Crystal record: Ba6AlGaO10 (I-42m)

Ba6AlGaO10 was derived from Ba3AlO5 (I4/mcm) by replacing 50% of the Al by Ga in an ordered pattern.

Our DFT code relaxed the cell in r2SCAN, with our DFT code's soft PAW datasets, plane waves to 500 eV, Gaussian smearing of 0.1 eV. A copy was also relaxed with the hybrid HSE06 (our DFT code), PBEsol (our DFT code) and the machine-learned potential MACE-MPA-0.

Computing times, on virtual CPUs of a shared AMD EPYC server
Method | k-points | One run
r2SCAN (our DFT code) | 7×7×7 | 4 min on 1 CPU
PBEsol (our DFT code) | 7×7×7 | 2.8 min on 1 CPU
SCAN (VASP) | 7×7×7 | not given
HSE06 (our DFT code) | 7×7×7 | 1.7 min on 16 CPUs
HISS (our DFT code) | 7×7×7 | 1.8 min on 16 CPUs
MACE-MPA-0 | n/a | under 1 s on 1 CPU
One run is the wall time to compute the 18-atom cell from scratch, at fixed geometry with those k-points, plus any analysis of its bands, orbitals and charges, which differs between methods.

HSE06 tends to make a metal's bands too wide and its moments too large, so a GGA is often nearer to measurement. The density of states is a broadened average over interpolated bands, and can be 20% or more from the value at the Fermi level itself.

Property | r2SCAN | HSE06 | PBEsol | MACE-MPA-0
Formation energy (eV/atom) | −2.668 | −2.398 | −2.512 | −2.562
Volume per atom (Å³) | 17.05 | 16.99 | 16.53 | 17.91
Bulk modulus (GPa) | n/a | n/a | 77 | 65
Density of states within 0.4 eV of E_F (states/eV per atom) | 0.89 | 0.63 | 0.89 | n/a
Shear modulus (GPa) | n/a | n/a | 36 | 19
Debye temperature from elasticity (K) | n/a | n/a | 319 | 238

It has no band gap in r2SCAN, and the states at the Fermi level are mainly O p. It has none in HSE06 or HISS either.

At 0 K, r2SCAN finds no imaginary vibration at the zone centre.

data_Ba6AlGaO10
_symmetry_space_group_name_H-M 'I-42m'
_symmetry_Int_Tables_number 121
_cell_length_a 7.224
_cell_length_b 7.224
_cell_length_c 11.762
_cell_angle_alpha 90
_cell_angle_beta 90
_cell_angle_gamma 90
loop_
_atom_site_label
_atom_site_fract_x
_atom_site_fract_y
_atom_site_fract_z
O1 0 0.5 0.25
O2 0.3596 0.3596 0.0986
O3 0.1341 0.8659 0.0947
Ga1 0 0 0.5
Al1 0 0 0
Ba1 0 0.5 0
Ba2 0.1754 0.1754 0.2507